Relaxed structures: TiH2

In TiH2, every Ti atom was replaced by Zr or Mo. Each began in the structure of TiH2, and the atoms and the lattice relaxed within its symmetry.

MoH2 (Fm-3m), relaxed in PBEsol (our DFT code):
{"group": "Fm-3m", "cell": {"a": 4.369}, "sites": [["H", "8c", 0.25, 0.25, 0.25], ["Mo", "4a", 0, 0, 0]]}

MoH2 (Fm-3m), relaxed in PBE (VASP):
{"group": "Fm-3m", "cell": {"a": 4.411}, "sites": [["H", "8c", 0.25, 0.25, 0.25], ["Mo", "4a", 0, 0, 0]]}

MoH2 (Fm-3m), relaxed in r2SCAN (our DFT code):
{"group": "Fm-3m", "cell": {"a": 4.395}, "sites": [["H", "8c", 0.25, 0.25, 0.25], ["Mo", "4a", 0, 0, 0]]}

MoH2 (I4/mmm), held on the lattice of TiH2, relaxed in PBEsol (our DFT code):
{"group": "I4/mmm", "cell": {"a": 3.176, "c": 4.14}, "sites": [["H", "4d", 0, 0.5, 0.25], ["Mo", "2a", 0, 0, 0]]}

MoH2 (I4/mmm), held on the lattice of TiH2, relaxed in r2SCAN (our DFT code):
{"group": "I4/mmm", "cell": {"a": 3.195, "c": 4.173}, "sites": [["H", "4d", 0, 0.5, 0.25], ["Mo", "2a", 0, 0, 0]]}

MoH2 (I4/mmm), held on the lattice of TiH2, relaxed in PBE (SIESTA):
{"group": "I4/mmm", "cell": {"a": 3.204, "c": 4.215}, "sites": [["H", "4d", 0, 0.5, 0.25], ["Mo", "2a", 0, 0, 0]]}
